Relaxed structures: Zr8CN7

The amount of B in Zr8CN7 was varied, by putting it in place of one N atom (site 3 of 4) in cells of 32 and 16 atoms. In each cell the atoms and the lattice relaxed.

B substituting for N (site 3 of 4) in Zr8CN7 (C2/m), 7.14% B, relaxed in PBE:
32
Lattice="3.2737 5.6732 -0.0043 3.2667 -5.6687 -0.0007 -1.6374 0.9392 -10.6907" pbc="T T T"
C 3.266 -1.892 -10.688
Zr 1.631 -0.959 -9.36
Zr -0.006 1.896 -9.375
Zr 3.274 1.902 -9.379
Zr 1.636 4.719 -9.372
N 1.637 2.824 -8.054
N 1.631 -2.86 -8.021
N -0.015 0.011 -8.006
N 3.28 0.014 -8.009
Zr 3.272 -1.898 -6.688
Zr 1.633 0.949 -6.683
Zr 4.906 0.947 -6.67
Zr 3.265 3.774 -6.689
N 1.637 4.727 -5.353
B 1.633 -0.947 -5.35
N -0.001 1.885 -5.343
N 3.269 1.887 -5.346
Zr 1.633 -2.841 -4.006
Zr -0.006 -0.002 -4.008
Zr 3.273 0 -4.012
Zr 1.634 2.839 -4.026
N 3.28 -1.889 -2.673
N 4.904 0.941 -2.657
N 1.636 0.952 -2.687
N 3.259 3.782 -2.675
Zr 3.272 -3.764 -1.324
Zr 1.635 -0.959 -1.328
Zr 4.903 -0.961 -1.322
Zr 3.267 1.907 -1.325
C 1.633 -2.833 0
N 0 0 -0.006
N 3.271 0.004 -0.002

B substituting for N (site 3 of 4) in Zr8CN7 (C2/m), 14.3% B, relaxed in PBE:
16
Lattice="3.284 0.0001 -0.0017 -0.0002 5.6944 -0.0029 -1.6364 -0.9463 10.7331" pbc="T T T"
C 1.642 2.849 0.002
Zr 1.643 0.956 1.314
Zr 0.001 3.796 1.327
N 0.001 1.88 2.635
N 1.643 4.769 2.674
Zr 0.002 0.006 4.027
Zr 1.644 2.831 3.994
N 1.645 0.949 5.366
B 0.003 3.796 5.362
Zr 0.003 1.897 6.709
Zr 1.645 4.758 6.73
N 0.004 0.006 8.083
N 1.646 2.842 8.066
Zr 1.647 0.97 9.411
Zr 0.005 3.779 9.401
N 1.648 -0.945 10.729
